Relaxed structures: In3AlGa2P6

In In3AlGa2P6, one In atom in 9 was replaced by Si or Hg. All runs used one cell of 36 atoms, in which the atoms and the lattice relaxed.

Si substituting for In in In3AlGa2P6 (P31m), 1 in 9, relaxed in r2SCAN:
36
Lattice="5.9789 -3.4528 6.5706 -0.0008 6.9043 6.5706 -5.9783 -3.4516 6.5707" pbc="T T T"
Si 0.001 0.001 3.281
P 0.007 0.004 5.623
Ga 0.006 -2.303 6.52
Ga -1.992 1.157 6.52
Al 1.993 1.151 6.519
Al -4.018 -2.32 6.622
Ga 4.018 -2.323 6.623
Ga -0.003 4.641 6.623
P 0.004 -2.288 8.9
P -1.979 1.148 8.9
P 1.984 1.146 8.889
P -4.15 -2.396 9.026
P 4.149 -2.399 9.039
P -0.003 4.793 9.039
In -1.999 -3.456 9.906
In 2.001 -3.464 9.908
In -3.993 -0.003 9.906
In 0.002 0.001 9.897
In 3.997 -0.005 9.905
In -2 3.465 9.908
In 1.994 3.464 9.905
P 0.001 0.001 12.429
P -1.988 -3.465 12.453
P 1.982 -3.472 12.455
P -3.995 0.011 12.453
P 3.986 0.022 12.45
P 2.012 3.441 12.45
P -2.016 3.452 12.455
Ga -0.003 -2.297 13.154
Ga -1.991 1.146 13.154
Al 1.986 1.147 13.153
P 0.002 -2.302 15.506
P 1.99 1.149 15.5
P -1.993 1.152 15.506
In -0.002 -0.001 16.466
P 0.004 0.002 19.001

Si substituting for In in In3AlGa2P6 (P31m), 1 in 9, relaxed in PBEsol:
36
Lattice="5.9589 -3.4447 6.5403 -0.0038 6.8829 6.5403 -5.9578 -3.4397 6.5419" pbc="T T T"
Si -0.002 -0.001 3.267
P -0.002 -0.001 5.601
Ga 0.005 -2.295 6.485
Al 1.982 1.144 6.483
Ga -1.985 1.152 6.485
Al -4.001 -2.31 6.592
Ga 4.003 -2.316 6.593
Ga -0.004 4.625 6.593
P 0.003 -2.28 8.859
P -1.973 1.143 8.859
P 1.978 1.142 8.852
P -4.131 -2.385 8.99
P 4.128 -2.389 8.997
P -0.005 4.769 8.997
In 1.992 -3.454 9.863
In -1.991 -3.446 9.863
In -3.98 -0.002 9.863
In 0.002 0.001 9.852
In 3.984 -0.006 9.861
In -1.995 3.453 9.863
In 1.987 3.453 9.861
P -1.978 -3.459 12.398
P 1.974 -3.46 12.398
P -3.984 0.016 12.398
P -0.005 -0.003 12.373
P 3.976 0.018 12.395
P -2.01 3.439 12.398
P 2.003 3.434 12.395
Ga -0.003 -2.291 13.091
Ga -1.985 1.143 13.091
Al 1.978 1.142 13.086
P 0.002 -2.294 15.437
P -1.986 1.149 15.437
P 1.981 1.144 15.431
In -0.004 -0.002 16.395
P -0.002 -0.001 18.919

Hg substituting for In in In3AlGa2P6 (P31m), 1 in 9, relaxed in r2SCAN:
36
Lattice="5.9821 -3.4535 6.65 0.0003 6.9074 6.65 -5.9835 -3.4545 6.6507" pbc="T T T"
Hg 0.001 0 3.479
P -0.002 -0.001 5.967
Al -3.984 -2.3 6.667
Ga -0.002 -2.288 6.685
Ga 3.981 -2.299 6.67
Ga -1.982 1.142 6.685
Al 1.983 1.145 6.683
Ga -0.001 4.597 6.67
P -4.016 -2.319 9.016
P 4.018 -2.32 9.019
P 2.003 1.157 9.048
P 0 4.64 9.019
P 0 -2.314 9.05
P -2.004 1.157 9.05
In -2.023 -3.447 10.013
In 2.023 -3.446 10.013
In -3.997 -0.029 10.013
In -0.001 -0.001 10.011
In 3.998 -0.029 10.013
In -1.973 3.475 10.013
In 1.974 3.477 10.013
P -2.001 -3.452 12.57
P 2.001 -3.448 12.57
P -3.99 -0.007 12.57
P -0.002 -0.001 12.573
P 3.99 -0.01 12.57
P -1.986 3.457 12.57
P 1.986 3.46 12.57
Ga -0.001 -2.307 13.311
Ga -1.998 1.152 13.311
Al 1.997 1.153 13.311
P -0.001 -2.306 15.681
P -1.998 1.152 15.681
P 1.996 1.152 15.679
In -0.002 -0.001 16.668
P -0.004 -0.002 19.219

Hg substituting for In in In3AlGa2P6 (P31m), 1 in 9, relaxed in PBEsol:
36
Lattice="5.9595 -3.4411 6.6205 -0.0003 6.8816 6.6205 -5.9609 -3.4415 6.6215" pbc="T T T"
Hg 0.001 0.001 3.457
P -0.006 -0.004 5.929
Al -3.969 -2.291 6.634
Ga 3.966 -2.291 6.639
Al 1.973 1.139 6.647
Ga -0.001 4.58 6.639
Ga -0.002 -2.278 6.652
Ga -1.974 1.138 6.652
P -4.008 -2.314 8.983
P 0 -2.305 9.011
P 4.011 -2.316 8.984
P -1.997 1.152 9.011
P 1.995 1.152 9.011
P -0.001 4.632 8.984
In -2.016 -3.433 9.97
In 2.016 -3.431 9.97
In -3.981 -0.029 9.97
In -0.002 -0.001 9.969
In 3.981 -0.031 9.97
In -1.964 3.461 9.97
In 1.964 3.463 9.97
P -1.991 -3.442 12.514
P 1.993 -3.432 12.514
P -3.976 -0.004 12.514
P -0.006 -0.003 12.517
P 3.978 -0.013 12.514
P -1.976 3.442 12.514
P 1.978 3.451 12.514
Ga -0.002 -2.299 13.25
Ga -1.992 1.148 13.25
Al 1.989 1.148 13.247
P -0.001 -2.299 15.614
P -1.991 1.148 15.614
P 1.988 1.148 15.614
In -0.003 -0.002 16.597
P -0.008 -0.005 19.135
